Relaxed structures: SnSeTe

In SnSeTe at 2 GPa, every Sn atom was replaced by Mo, Hf or W. Each began in the structure of SnSeTe, and the atoms and the lattice relaxed at 2 GPa within its symmetry.

MoSeTe (P3m1), at 2 GPa, relaxed in PBE+D3(BJ) (VASP):
{"group": "P3m1", "cell": {"a": 3.344, "c": 6.511}, "sites": [["Mo", "1c", "2/3", "1/3", 0.016], ["Se", "1a", 0, 0, 0.2662], ["Te", "1b", "1/3", "2/3", 0.7178]]}

WSeTe (P3m1), at 2 GPa, relaxed in PBE+D3(BJ) (VASP):
{"group": "P3m1", "cell": {"a": 3.346, "c": 6.585}, "sites": [["Se", "1a", 0, 0, 0.2646], ["Te", "1b", "1/3", "2/3", 0.7199], ["W", "1c", "2/3", "1/3", 0.0155]]}
